Relaxed structures: Ti3PtSi4

A uniaxial stress strained Ti3PtSi4 along [010]. Positive strain is tensile. Indices refer to the conventional cell of the ordered crystal (Pm). The atoms and the rest of the lattice relaxed, so that the only stress is the imposed one.

Ti3PtSi4 (Pm), +0.5% uniaxial strain along [010], relaxed in PBE (VASP):
{"group": "Pm", "cell": {"a": 4.954, "b": 3.75, "c": 6.437, "beta": 91.31}, "sites": [["Pt", "1a", 0.6184, 0, 0.3452], ["Si", "1a", 0.1439, 0, 0.4478], ["Si", "1a", 0.3585, 0, 0.9494], ["Si", "1b", 0.6463, 0.5, 0.0553], ["Si", "1b", 0.8503, 0.5, 0.5364], ["Ti", "1a", 0.8793, 0, 0.814], ["Ti", "1b", 0.142, 0.5, 0.1732], ["Ti", "1b", 0.3612, 0.5, 0.6787]]}

Ti3PtSi4 (Pm), +1% uniaxial strain along [010], relaxed in PBE (VASP):
{"group": "Pm", "cell": {"a": 4.952, "b": 3.769, "c": 6.415, "beta": 91.36}, "sites": [["Pt", "1a", 0.6186, 0, 0.3449], ["Si", "1a", 0.1437, 0, 0.4479], ["Si", "1a", 0.3587, 0, 0.9494], ["Si", "1b", 0.6464, 0.5, 0.0554], ["Si", "1b", 0.8502, 0.5, 0.5363], ["Ti", "1a", 0.8789, 0, 0.8143], ["Ti", "1b", 0.1426, 0.5, 0.1733], ["Ti", "1b", 0.3609, 0.5, 0.6784]]}

Ti3PtSi4 (Pm), +1.5% uniaxial strain along [010], relaxed in PBE (VASP):
{"group": "Pm", "cell": {"a": 4.95, "b": 3.788, "c": 6.392, "beta": 91.44}, "sites": [["Pt", "1a", 0.6184, 0, 0.3443], ["Si", "1a", 0.1432, 0, 0.4481], ["Si", "1a", 0.3591, 0, 0.9496], ["Si", "1b", 0.6467, 0.5, 0.0555], ["Si", "1b", 0.85, 0.5, 0.5361], ["Ti", "1a", 0.8786, 0, 0.8147], ["Ti", "1b", 0.1432, 0.5, 0.1735], ["Ti", "1b", 0.3607, 0.5, 0.6782]]}

Ti3PtSi4 (Pm), +1.5% uniaxial strain along [010], other dimensions held, relaxed in PBE (VASP):
{"group": "Pm", "cell": {"a": 4.956, "b": 3.788, "c": 6.46, "beta": 91.21}, "sites": [["Pt", "1a", 0.6195, 0, 0.3463], ["Si", "1a", 0.1439, 0, 0.4477], ["Si", "1a", 0.3585, 0, 0.9491], ["Si", "1b", 0.6459, 0.5, 0.0559], ["Si", "1b", 0.8501, 0.5, 0.5359], ["Ti", "1a", 0.879, 0, 0.813], ["Ti", "1b", 0.1427, 0.5, 0.1732], ["Ti", "1b", 0.3603, 0.5, 0.6789]]}
